Orthorhombic Mo3Rh4Ni from first principles

Mo3Rh4Ni was derived from Mo3Ru4Co (Cmm2; itself made from Ru by substitution) by replacing Ru by Rh, then replacing Co by Ni.

How was it computed?
Our DFT code relaxed the cell in r2SCAN, with our DFT code's soft PAW datasets, plane waves to 500 eV, Gaussian smearing of 0.1 eV. That geometry also served for the hybrid HSE06 (our DFT code). A copy was also relaxed with PBEsol (our DFT code) and the machine-learned potential PET-OMat-S.

Computing times, on virtual CPUs of a shared AMD EPYC server
Method | k-points | One run
r2SCAN (our DFT code) | 8×8×7 | 1.8 min on 1 CPU
r2SCAN (VASP) | 8×8×7 | not given
PBEsol (our DFT code) | 8×8×7 | 96 s on 1 CPU
OFR2 (VASP) | 8×8×7 | not given
r2SCAN+rVV10 (our DFT code) | 8×8×7 | 2.4 min on 2 CPUs
HSE06 (our DFT code) | 7×7×6 | 4.1 min on 6 CPUs
PET-OMat-S | n/a | under 1 s on 1 CPU
One run is the wall time to compute the 8-atom cell from scratch, at fixed geometry with those k-points, plus any analysis of its bands, orbitals and charges, which differs between methods.

The properties listed below are for a state with no moment on Ni. HSE06 tends to make a metal's bands too wide and its moments too large, so a GGA is often nearer to measurement. The density of states is a broadened average over interpolated bands, and can be 20% or more from the value at the Fermi level itself.

Where are the atoms?
The crystal is orthorhombic (Cmm2). Its primitive cell in fractional coordinates:
a, b, c = 4.649, 4.649, 5.501 Å; α, β, γ = 90°, 90°, 108.61°
Ni 0 0 0.761
Mo 0 0.5 0.0054
Mo 0.5 0.5 0.7194
Mo 0.5 0 0.0054
Rh 0 0.5 0.5175
Rh 0.5 0.5 0.2329
Rh 0 0 0.2409
Rh 0.5 0 0.5175

What does the calculation predict?
Formation energy (eV/atom): r2SCAN gives −0.052, PBEsol gives −0.071, PET-OMat-S gives −0.064
Volume per atom (Å³): r2SCAN gives 14.09, PBEsol gives 13.86, PET-OMat-S gives 14.32
Bulk modulus (GPa): PBEsol gives 275, PET-OMat-S gives 233
Density of states at E_F (states/eV per atom): r2SCAN gives 0.94, HSE06 gives 0.69, PBEsol gives 1.01
Shear modulus (GPa): PBEsol gives 112, PET-OMat-S gives 95
Debye temperature from elasticity (K): PBEsol gives 436, PET-OMat-S gives 404

It has no band gap in r2SCAN, and the states at the Fermi level are mainly Rh d and Mo d. It has none in HSE06 either.

What is known of its stability?
At 0 K, PBEsol finds no imaginary vibration at the zone centre.